Orthorhombic ScVPt2 from first principles

ScVPt2 was derived from ScTaPt2 (Amm2; itself made from ZrSi by substitution) by replacing Ta by V.

We optimised the atoms and lattice with plane-wave PBEsol in GPAW, keeping the symmetry. For comparison we relaxed it with the machine-learned potential MACE-MPA-0.

Computing times, on virtual CPUs of a shared server
Method | k-points | One run
PBEsol (GPAW) | 8×14×14 | 3.6 min on 8 CPUs
MACE-MPA-0 | n/a | under 1 s on 1 CPU
One run is the wall time to compute the 4-atom cell from scratch, at fixed geometry with those k-points, plus any analysis of its bands, orbitals and charges, which differs between methods.

The density of states is a broadened average over interpolated bands, and can be 20% or more from the value at the Fermi level itself. The Fermi velocity is from interpolated bands, which at times puts it 10 to 20% too low.

Formation energy (eV/atom): PBEsol gives −0.718, MACE-MPA-0 gives −0.723
Volume per atom (Å³): PBEsol gives 15.75, MACE-MPA-0 gives 16.55
Density of states at E_F (states/eV per atom): PBEsol gives 0.84
Mean Fermi velocity (10⁵ m/s): PBEsol gives 2.5

It has no band gap in PBEsol.

At 0 K, MACE-MPA-0 finds almost no stiffness against one strain.

The crystal is orthorhombic, Amm2 (No. 38), with a = 4.440 Å, b = 2.829 Å, c = 10.033 Å. Its sites are Sc 2b (1/2, 0, 0.3487); V 2a (0, 0, 0.6490); Pt 2a (0, 0, 0.9121), 2b (1/2, 0, 0.0901).